Relaxed structures: VCo

A uniaxial stress strained VCo along [111]. Positive strain is tensile. The atoms and the rest of the lattice relaxed, so that the only stress is the imposed one.

VCo (Pm-3m), -1.5% uniaxial strain along [111], spin-polarized, relaxed in PBEsol (VASP):
{"group": "R-3m", "cell": {"a": 4.059, "c": 4.874}, "sites": [["Co", "3b", 0, 0, 0.5], ["V", "3a", 0, 0, 0]]}

VCo (Pm-3m), -1.5% uniaxial strain along [111], spin-polarized, relaxed in LDA (our DFT code):
{"group": "R-3m", "cell": {"a": 4.015, "c": 4.819}, "sites": [["Co", "3b", 0, 0, 0.5], ["V", "3a", 0, 0, 0]]}

VCo (Pm-3m), -1.5% uniaxial strain along [111], spin-polarized, relaxed in r2SCAN (our DFT code):
{"group": "R-3m", "cell": {"a": 4.101, "c": 4.928}, "sites": [["Co", "3b", 0, 0, 0.5], ["V", "3a", 0, 0, 0]]}

VCo (Pm-3m), +1.5% uniaxial strain along [111], spin-polarized, relaxed in PBEsol (VASP):
{"group": "R-3m", "cell": {"a": 4.022, "c": 5.022}, "sites": [["Co", "3b", 0, 0, 0.5], ["V", "3a", 0, 0, 0]]}

VCo (Pm-3m), +1.5% uniaxial strain along [111], spin-polarized, relaxed in LDA (our DFT code):
{"group": "R-3m", "cell": {"a": 3.976, "c": 4.966}, "sites": [["Co", "3b", 0, 0, 0.5], ["V", "3a", 0, 0, 0]]}

VCo (Pm-3m), +1.5% uniaxial strain along [111], spin-polarized, relaxed in r2SCAN (our DFT code):
{"group": "R-3m", "cell": {"a": 4.069, "c": 5.078}, "sites": [["Co", "3b", 0, 0, 0.5], ["V", "3a", 0, 0, 0]]}

VCo (Pm-3m), +3% uniaxial strain along [111], spin-polarized, relaxed in PBEsol (VASP):
{"group": "R-3m", "cell": {"a": 4.005, "c": 5.097}, "sites": [["Co", "3b", 0, 0, 0.5], ["V", "3a", 0, 0, 0]]}

VCo (Pm-3m), +3% uniaxial strain along [111], spin-polarized, relaxed in LDA (our DFT code):
{"group": "R-3m", "cell": {"a": 3.958, "c": 5.039}, "sites": [["Co", "3b", 0, 0, 0.5], ["V", "3a", 0, 0, 0]]}

VCo (Pm-3m), +3% uniaxial strain along [111], spin-polarized, relaxed in r2SCAN (our DFT code):
{"group": "R-3m", "cell": {"a": 4.054, "c": 5.153}, "sites": [["Co", "3b", 0, 0, 0.5], ["V", "3a", 0, 0, 0]]}

VCo (Pm-3m), +3% uniaxial strain along [111], other dimensions held, spin-polarized, relaxed in PBEsol (VASP):
{"group": "R-3m", "cell": {"a": 4.04, "c": 5.097}, "sites": [["Co", "3b", 0, 0, 0.5], ["V", "3a", 0, 0, 0]]}

VCo (Pm-3m), +3% uniaxial strain along [111], other dimensions held, spin-polarized, relaxed in LDA (our DFT code):
{"group": "R-3m", "cell": {"a": 3.995, "c": 5.039}, "sites": [["Co", "3b", 0, 0, 0.5], ["V", "3a", 0, 0, 0]]}

VCo (Pm-3m), +3% uniaxial strain along [111], other dimensions held, spin-polarized, relaxed in r2SCAN (our DFT code):
{"group": "R-3m", "cell": {"a": 4.085, "c": 5.153}, "sites": [["Co", "3b", 0, 0, 0.5], ["V", "3a", 0, 0, 0]]}
